Crystal record: Pt2AgGa2 (P4/mbm)

The starting structure is a calculated one from the Alexandria database (agm002977548).

Structure relaxed by r2SCAN in our DFT code. Relaxed separately: PBEsol (our DFT code) and the machine-learned potential PET-MAD-S 1.6.

Computing times, on virtual CPUs of a shared AMD EPYC server
Method | k-points | One run
r2SCAN (our DFT code) | 4×4×11 | 62 s on 1 CPU
r2SCAN (VASP) | 4×4×11 | not given
PBEsol (our DFT code) | 4×4×11 | 44 s on 1 CPU
HSE06 (our DFT code) | 4×4×10 | 76 s on 6 CPUs
HISS (our DFT code) | 4×4×10 | 66 s on 6 CPUs
PET-MAD-S 1.6 | n/a | under 1 s on 1 CPU
One run is the wall time to compute the 10-atom cell from scratch, at fixed geometry with those k-points, plus any analysis of its bands, orbitals and charges, which differs between methods.

The density of states is a broadened average over interpolated bands, and can be 20% or more from the value at the Fermi level itself.

The crystal is tetragonal (P4/mbm). Its primitive cell in extended XYZ format, in Å:
10
Lattice="7.4759 0 0 0 7.4759 0 0 0 2.8188" pbc="T T T"
Ga 2.582 6.32 1.409
Ga 4.894 1.156 1.409
Ga 1.156 2.582 1.409
Ga 6.32 4.894 1.409
Ag 0 0 0
Ag 3.738 3.738 0
Pt 1.074 4.811 0
Pt 6.402 2.664 0
Pt 2.664 1.074 0
Pt 4.811 6.402 0

Formation energy (eV/atom): r2SCAN gives −0.515, PBEsol gives −0.491, PET-MAD-S 1.6 gives −0.500
Volume per atom (Å³): r2SCAN gives 15.75, PBEsol gives 15.49, PET-MAD-S 1.6 gives 15.81
Bulk modulus (GPa): PBEsol gives 175, PET-MAD-S 1.6 gives 140
Density of states at E_F (states/eV per atom): r2SCAN gives 0.21, PBEsol gives 0.21
Shear modulus (GPa): PBEsol gives 56, PET-MAD-S 1.6 gives 40
Debye temperature from elasticity (K): PBEsol gives 273, PET-MAD-S 1.6 gives 230
Highest phonon at Γ (cm⁻¹): PBEsol gives 256, PET-MAD-S 1.6 gives 240

It has no band gap in r2SCAN. It has none in HSE06 or HISS either.

At 0 K, PBEsol finds no imaginary vibration at the zone centre, though PET-MAD-S 1.6 finds it unstable, with imaginary vibration at the zone centre (down to 29i cm⁻¹).